Relaxed structures: ZnTiO3

The crystal structure of ZnTiO3 was changed from C2/m to R-3 or R3c. The composition was held, and the atoms and the lattice relaxed within each structure's symmetry.

ZnTiO3 (C2/m), relaxed in PBEsol (VASP):
{"group": "C2/m", "cell": {"a": 12.819, "b": 3.166, "c": 5.814, "beta": 101.94}, "sites": [["O", "4i", 0.0078, 0.5, 0.7442], ["O", "4i", 0.1541, 0, 0.0876], ["O", "4i", 0.1712, 0, 0.5777], ["Ti", "4i", 0.0852, 0, 0.7907], ["Zn", "4i", 0.1648, 0.5, 0.3184]]}
